Relaxed structures: LuTaO4

In LuTaO4, a fraction x of the Lu atoms was replaced by La. Every composition used one cell of 12 atoms with 2 of these sites, and the atoms and the lattice relaxed.

LaLuTa2O8 (C2), relaxed in HSE06:
{"group": "C2", "cell": {"a": 7.063, "b": 11.149, "c": 5.086, "beta": 129.83}, "sites": [["La", "2b", 0, 0.1329, 0.5], ["Lu", "2a", 0, 0.8663, 0], ["O", "4c", 0.1389, 0.7091, 0.392], ["O", "4c", 0.1662, 0.2967, 0.9278], ["O", "4c", 0.2343, 0.4656, 0.4625], ["O", "4c", 0.2387, 0.5291, 0.952], ["Ta", "2a", 0, 0.4016, 0], ["Ta", "2b", 0, 0.5981, 0.5]]}

LaLuTa2O8 (C2), relaxed in r2SCAN+rVV10:
{"group": "C2", "cell": {"a": 7.054, "b": 11.08, "c": 5.081, "beta": 130.01}, "sites": [["La", "2b", 0, 0.1327, 0.5], ["Lu", "2a", 0, 0.8674, 0], ["O", "4c", 0.1391, 0.7113, 0.3915], ["O", "4c", 0.1692, 0.2951, 0.9314], ["O", "4c", 0.235, 0.4652, 0.4635], ["O", "4c", 0.2402, 0.5285, 0.9517], ["Ta", "2a", 0, 0.4002, 0], ["Ta", "2b", 0, 0.5994, 0.5]]}

LaTaO4 (C2/c), relaxed in HSE06:
{"group": "C2/c", "cell": {"a": 7.225, "b": 11.468, "c": 5.142, "beta": 129.22}, "sites": [["La", "4e", 0, 0.1332, 0.75], ["O", "8f", 0.1477, 0.2976, 0.1614], ["O", "8f", 0.2297, 0.4684, 0.6974], ["Ta", "4e", 0, 0.4042, 0.25]]}

LaTaO4 (C2/c), relaxed in r2SCAN+rVV10:
{"group": "C2/c", "cell": {"a": 7.223, "b": 11.409, "c": 5.136, "beta": 129.2}, "sites": [["La", "4e", 0, 0.1329, 0.75], ["O", "8f", 0.1489, 0.2957, 0.1633], ["O", "8f", 0.2292, 0.4685, 0.6979], ["Ta", "4e", 0, 0.4035, 0.25]]}
